Orthorhombic MoCu3RuNi3 from first principles

This crystal was modelled from MoRu4Ni3 (Pmm2; itself made from Ru by substitution) by replacing 75% of the Ru by Cu in an ordered pattern.

Method
r2SCAN: meta-GGA DFT (our DFT code), gave the structure
PBEsol: plane-wave DFT (our DFT code), relaxed for itself
PET-OMat-S: machine-learned potential, relaxed for itself

Computing times, on virtual CPUs of a shared AMD EPYC server
Method | k-points | One run
r2SCAN (our DFT code) | 13×4×8 | 2.2 min on 1 CPU
PBEsol (our DFT code) | 13×4×8 | 82 s on 1 CPU
r2SCAN+rVV10 (our DFT code) | 13×4×8 | 1.8 min on 1 CPU
PET-OMat-S | n/a | under 1 s on 1 CPU
One run is the wall time to compute the 8-atom cell from scratch, at fixed geometry with those k-points, plus any analysis of its bands, orbitals and charges, which differs between methods.

The properties listed below are for a state with no moment on Ni. The density of states is a broadened average over interpolated bands, and can be 20% or more from the value at the Fermi level itself.

Structure
The crystal is orthorhombic (Pmm2). Its primitive cell in JSON:
{"lattice_angstrom": [[2.5237, 0.0, 0.0], [0.0, 8.3546, 0.0], [0.0, 0.0, 4.5442]], "species": ["Ni", "Ni", "Ni", "Mo", "Ru", "Cu", "Cu", "Cu"], "fractional": [[0.0, 0.2528, 0.8423], [0.0, 0.7472, 0.8423], [0.0, 0.0, 0.1746], [0.0, 0.5, 0.1332], [0.5, 0.0, 0.691], [0.5, 0.5, 0.632], [0.5, 0.242, 0.3423], [0.5, 0.758, 0.3423]]}

Properties
Property | r2SCAN | PBEsol | PET-OMat-S
Formation energy (eV/atom) | 0.230 | 0.194 | 0.189
Volume per atom (Å³) | 11.98 | 11.83 | 12.27
Bulk modulus (GPa) | 216 | 223 | 186
Density of states within 0.4 eV of E_F (states/eV per atom) | 1.08 | 1.14 | n/a

It has no band gap in r2SCAN, and the states at the Fermi level are mainly Ni d and Ru d. VdW-DF2 in the program VASP disagrees on the volume per atom, giving 13.44 Å³.

Stability
At 0 K, PBEsol finds no imaginary vibration at the zone centre. In r2SCAN it is unstable against its elements.